Relaxed structures: SrHf29Si18

A second Sr atom was put on Hf sites at different distances from the first, in Sr-doped Hf5Si3. All runs used one cell of 48 atoms, in which the atoms and the lattice relaxed.

SrHf29Si18 (Cm), relaxed in r2SCAN:
{"group": "Cm", "cell": {"a": 13.558, "b": 13.725, "c": 9.61, "beta": 90.36}, "sites": [["Hf", "2a", 0.0002, 0, 0.7532], ["Hf", "2a", 0.1634, 0.5, 0.9153], ["Hf", "2a", 0.1682, 0.5, 0.4154], ["Hf", "2a", 0.3311, 0, 0.0833], ["Hf", "2a", 0.334, 0, 0.5879], ["Hf", "4b", 0.0008, 0.1671, 0.5017], ["Hf", "4b", 0.0407, 0.3739, 0.6681], ["Hf", "4b", 0.1275, 0.1321, 0.9943], ["Hf", "4b", 0.1666, 0.3339, 0.1662], ["Hf", "4b", 0.1669, 0.1676, 0.6678], ["Hf", "4b", 0.2134, 0.1281, 0.3403], ["Hf", "4b", 0.2921, 0.3737, 0.6668], ["Hf", "4b", 0.3323, 0.1666, 0.8343], ["Hf", "4b", 0.3324, 0.3331, 0.3346], ["Hf", "4b", 0.3697, 0.3719, 0.9951], ["Hf", "4b", 0.458, 0.1233, 0.3339], ["Hf", "4b", 0.4997, 0.1644, 0.9983], ["Si", "2a", 0.0471, 0.5, 0.1561], ["Si", "2a", 0.1264, 0, 0.5178], ["Si", "2a", 0.213, 0, 0.8232], ["Si", "2a", 0.2808, 0.5, 0.1697], ["Si", "2a", 0.3788, 0.5, 0.4948], ["Si", "2a", 0.451, 0, 0.8436], ["Si", "4b", 0.0162, 0.2052, 0.2141], ["Si", "4b", 0.1481, 0.3059, 0.4532], ["Si", "4b", 0.1839, 0.3064, 0.8785], ["Si", "4b", 0.3161, 0.1952, 0.121], ["Si", "4b", 0.3531, 0.1953, 0.5484], ["Si", "4b", 0.4813, 0.3043, 0.786], ["Sr", "2a", 0.0085, 0, 0.2341]]}

SrHf29Si18 (Cm), relaxed in PBEsol:
{"group": "Cm", "cell": {"a": 13.462, "b": 13.642, "c": 9.549, "beta": 90.47}, "sites": [["Hf", "2a", 0.1638, 0.5, 0.9147], ["Hf", "2a", 0.1679, 0.5, 0.4161], ["Hf", "2a", 0.3311, 0, 0.0838], ["Hf", "2a", 0.3343, 0, 0.5872], ["Hf", "2a", 0.4998, 0.5, 0.7534], ["Hf", "4b", 0.0009, 0.167, 0.5015], ["Hf", "4b", 0.0409, 0.3742, 0.6679], ["Hf", "4b", 0.1273, 0.1314, 0.995], ["Hf", "4b", 0.1667, 0.3338, 0.1662], ["Hf", "4b", 0.1668, 0.1676, 0.6678], ["Hf", "4b", 0.2132, 0.1276, 0.3396], ["Hf", "4b", 0.2919, 0.3742, 0.6669], ["Hf", "4b", 0.3323, 0.1666, 0.8344], ["Hf", "4b", 0.3324, 0.3332, 0.3346], ["Hf", "4b", 0.3702, 0.3725, 0.9951], ["Hf", "4b", 0.4578, 0.1228, 0.3342], ["Hf", "4b", 0.4997, 0.1646, 0.9984], ["Si", "2a", 0.0475, 0.5, 0.1555], ["Si", "2a", 0.1256, 0, 0.5182], ["Si", "2a", 0.2132, 0, 0.8225], ["Si", "2a", 0.2807, 0.5, 0.1711], ["Si", "2a", 0.3793, 0.5, 0.4939], ["Si", "2a", 0.4509, 0, 0.8442], ["Si", "4b", 0.0162, 0.2053, 0.2145], ["Si", "4b", 0.1481, 0.3053, 0.4528], ["Si", "4b", 0.1839, 0.306, 0.8788], ["Si", "4b", 0.3163, 0.1956, 0.1208], ["Si", "4b", 0.3529, 0.1957, 0.5486], ["Si", "4b", 0.4814, 0.304, 0.7858], ["Sr", "2a", 0.0084, 0, 0.2343]]}

SrHf14Si9 (Cm), close pair, relaxed in r2SCAN:
{"group": "Cm", "cell": {"a": 13.687, "b": 13.644, "c": 9.717, "beta": 90.44}, "sites": [["Hf", "2a", 0.1669, 0.5, 0.919], ["Hf", "2a", 0.1676, 0.5, 0.4149], ["Hf", "2a", 0.3383, 0, 0.5735], ["Hf", "2a", 0.3497, 0, 0.094], ["Hf", "2a", 0.4896, 0.5, 0.7331], ["Hf", "2a", 0.4921, 0.5, 0.2646], ["Hf", "4b", 0.0015, 0.3337, 0.9981], ["Hf", "4b", 0.0422, 0.3732, 0.6678], ["Hf", "4b", 0.1659, 0.1701, 0.6637], ["Hf", "4b", 0.1681, 0.3319, 0.1675], ["Hf", "4b", 0.2119, 0.1247, 0.3388], ["Hf", "4b", 0.2889, 0.3741, 0.6629], ["Hf", "4b", 0.3316, 0.334, 0.3364], ["Hf", "4b", 0.3339, 0.1643, 0.8347], ["Hf", "4b", 0.3699, 0.3753, 0.9984], ["Hf", "4b", 0.4611, 0.1251, 0.3364], ["Hf", "4b", 0.4994, 0.3346, 0.4991], ["Si", "2a", 0.0518, 0.5, 0.1597], ["Si", "2a", 0.1233, 0, 0.5147], ["Si", "2a", 0.2191, 0, 0.788], ["Si", "2a", 0.2847, 0.5, 0.1772], ["Si", "2a", 0.375, 0.5, 0.4898], ["Si", "2a", 0.4554, 0, 0.842], ["Si", "4b", 0.0129, 0.2, 0.2199], ["Si", "4b", 0.1469, 0.3044, 0.4522], ["Si", "4b", 0.1864, 0.3081, 0.8776], ["Si", "4b", 0.3232, 0.1951, 0.1286], ["Si", "4b", 0.353, 0.196, 0.5493], ["Si", "4b", 0.4728, 0.3048, 0.7795], ["Sr", "4b", 0.1237, 0.1129, 0.0039]]}

SrHf14Si9 (Cm), close pair, relaxed in PBEsol:
{"group": "Cm", "cell": {"a": 13.583, "b": 13.568, "c": 9.647, "beta": 90.56}, "sites": [["Hf", "2a", 0.1669, 0.5, 0.9182], ["Hf", "2a", 0.1673, 0.5, 0.4154], ["Hf", "2a", 0.3387, 0, 0.573], ["Hf", "2a", 0.3485, 0, 0.0937], ["Hf", "2a", 0.4898, 0.5, 0.7347], ["Hf", "2a", 0.4929, 0.5, 0.2635], ["Hf", "4b", 0.0014, 0.3338, 0.9981], ["Hf", "4b", 0.0423, 0.3735, 0.6676], ["Hf", "4b", 0.1659, 0.1697, 0.664], ["Hf", "4b", 0.168, 0.3319, 0.1674], ["Hf", "4b", 0.212, 0.1244, 0.3385], ["Hf", "4b", 0.2888, 0.3746, 0.6634], ["Hf", "4b", 0.3316, 0.334, 0.3362], ["Hf", "4b", 0.3338, 0.1649, 0.8348], ["Hf", "4b", 0.37, 0.3758, 0.9979], ["Hf", "4b", 0.4608, 0.1245, 0.3367], ["Hf", "4b", 0.4996, 0.3347, 0.499], ["Si", "2a", 0.0517, 0.5, 0.159], ["Si", "2a", 0.1229, 0, 0.5146], ["Si", "2a", 0.2206, 0, 0.7903], ["Si", "2a", 0.2845, 0.5, 0.1777], ["Si", "2a", 0.3754, 0.5, 0.4895], ["Si", "2a", 0.4543, 0, 0.8421], ["Si", "4b", 0.0127, 0.2005, 0.2199], ["Si", "4b", 0.1471, 0.3039, 0.4518], ["Si", "4b", 0.186, 0.3075, 0.878], ["Si", "4b", 0.3231, 0.1958, 0.1278], ["Si", "4b", 0.3527, 0.1965, 0.5496], ["Si", "4b", 0.4738, 0.3043, 0.7795], ["Sr", "4b", 0.1235, 0.113, 0.0042]]}

SrHf14Si9 (C2/m), middle pair, relaxed in r2SCAN:
{"group": "C2/m", "cell": {"a": 13.65, "b": 13.821, "c": 9.645, "beta": 90.05}, "sites": [["Hf", "4g", 0, 0.1651, 0], ["Hf", "4h", 0, 0.3315, 0.5], ["Hf", "4i", 0.0034, 0, 0.7483], ["Hf", "4i", 0.1682, 0.5, 0.5828], ["Hf", "8j", 0.0452, 0.3663, 0.8215], ["Hf", "8j", 0.1257, 0.1262, 0.5002], ["Hf", "8j", 0.165, 0.3329, 0.3342], ["Hf", "8j", 0.1661, 0.1648, 0.8306], ["Hf", "8j", 0.2038, 0.1248, 0.1739], ["Si", "4i", 0.0395, 0.5, 0.3512], ["Si", "4i", 0.1147, 0, 0.9966], ["Si", "4i", 0.2132, 0, 0.6714], ["Si", "8j", 0.0174, 0.1927, 0.288], ["Si", "8j", 0.15, 0.2948, 0.0475], ["Si", "8j", 0.1867, 0.3043, 0.6176], ["Sr", "4i", 0.1568, 0.5, 0.068]]}

SrHf14Si9 (C2/m), middle pair, relaxed in PBEsol:
{"group": "C2/m", "cell": {"a": 13.545, "b": 13.735, "c": 9.579, "beta": 90.1}, "sites": [["Hf", "4g", 0, 0.3343, 0], ["Hf", "4h", 0, 0.1685, 0.5], ["Hf", "4i", 0.0032, 0.5, 0.2525], ["Hf", "4i", 0.1686, 0, 0.4169], ["Hf", "8j", 0.0453, 0.1329, 0.1775], ["Hf", "8j", 0.1255, 0.3741, 0.4998], ["Hf", "8j", 0.1649, 0.1669, 0.6661], ["Hf", "8j", 0.1661, 0.3352, 0.1693], ["Hf", "8j", 0.2042, 0.3758, 0.8262], ["Si", "4i", 0.0402, 0, 0.6482], ["Si", "4i", 0.1141, 0.5, 0.0047], ["Si", "4i", 0.2136, 0.5, 0.3278], ["Si", "8j", 0.0176, 0.3068, 0.7125], ["Si", "8j", 0.1505, 0.2052, 0.9526], ["Si", "8j", 0.1867, 0.1961, 0.3826], ["Sr", "4i", 0.157, 0, 0.9319]]}

SrHf14Si9 (P1), far pair, relaxed in r2SCAN:
48
Lattice="7.8803 0.0085 5.5999 -3.942 6.8745 5.6131 -3.9403 -6.8544 5.5895" pbc="T T T"
Sr 1.749 -0.022 1.46
Hf -1.944 0.018 4.126
Hf 5.919 0.003 4.239
Si -1.537 2.709 4.216
Si 3.08 0.013 4.314
Hf 1.001 1.776 4.314
Si -1.571 -2.633 4.414
Hf 0.99 -1.688 4.453
Hf 3.959 -2.255 5.613
Si -2.326 4.059 6.654
Si -3.062 -0.013 6.909
Hf -0.937 1.673 6.915
Si -2.387 -4.025 6.974
Hf 2.019 0.011 7.036
Si 4.819 0.015 7.012
Si 1.536 2.693 7.037
Si 1.559 -2.674 7.076
Hf -0.967 -1.682 7.079
Hf 0.001 -4.56 8.447
Hf 4.018 -2.301 8.404
Hf -3.936 -2.234 8.383
Hf 3.959 2.296 8.366
Sr -3.887 2.436 8.403
Hf -0.083 4.539 8.421
Si -4.845 -0.012 9.74
Si 3.095 -0.005 9.732
Hf 1 1.732 9.749
Si 2.372 4.191 9.729
Hf 4.902 -5.102 9.756
Si 2.4 -4.169 9.789
Si -1.526 -2.648 9.786
Hf 1.011 -1.723 9.804
Hf -1.965 0.002 9.878
Si -1.488 2.691 9.998
Hf 3.891 2.239 11.145
Hf 0.008 -4.542 11.207
Hf -3.877 -2.252 11.175
Hf 3.891 -2.241 11.192
Hf -3.924 2.264 11.238
Hf 1.966 0.005 12.519
Si 1.483 2.666 12.496
Hf 2.874 5.093 12.472
Hf 2.892 -5.014 12.581
Si 1.525 -2.637 12.578
Hf -0.994 -1.717 12.587
Si -3.041 0.001 12.682
Hf -1.003 1.746 12.685
Hf 0.973 -1.736 15.252

SrHf14Si9 (P1), far pair, relaxed in PBEsol:
48
Lattice="7.8373 0.0068 5.5446 -3.9214 6.835 5.5568 -3.9182 -6.8159 5.5355" pbc="T T T"
Sr 1.744 -0.017 1.438
Hf -1.934 0.018 4.098
Hf 5.894 0.002 4.192
Si -1.531 2.696 4.179
Si 3.076 0.011 4.263
Hf 0.991 1.755 4.267
Si -1.566 -2.621 4.356
Hf 0.98 -1.674 4.383
Hf 3.936 -2.245 5.556
Si -2.312 4.042 6.618
Si -2.37 -4.001 6.899
Si -3.053 -0.015 6.86
Si 4.781 0.015 6.942
Hf -0.932 1.659 6.867
Si 1.553 -2.665 6.998
Hf -0.958 -1.668 6.998
Hf 1.997 0.01 6.966
Si 1.533 2.683 6.969
Hf 3.992 -2.29 8.321
Hf -3.915 -2.233 8.302
Hf 3.938 2.282 8.291
Sr -3.875 2.417 8.322
Hf -0.081 4.516 8.336
Hf -0.001 -4.537 8.356
Si -4.804 -0.014 9.648
Si 3.083 -0.006 9.64
Si 2.358 4.162 9.642
Hf 4.871 -5.084 9.653
Si 2.382 -4.142 9.691
Si -1.52 -2.643 9.685
Hf 1.001 -1.71 9.706
Hf 0.995 1.717 9.662
Hf -1.948 0.001 9.765
Si -1.479 2.678 9.878
Hf 3.874 2.227 11.045
Hf 0.006 -4.518 11.096
Hf -3.855 -2.242 11.067
Hf 3.87 -2.231 11.082
Hf -3.902 2.253 11.118
Hf 1.948 0.003 12.4
Si 1.476 2.655 12.377
Hf 2.865 5.072 12.373
Hf 2.882 -5 12.461
Si 1.519 -2.631 12.456
Hf -0.985 -1.702 12.464
Hf -0.996 1.728 12.549
Si -3.034 0 12.55
Hf 0.966 -1.721 15.111
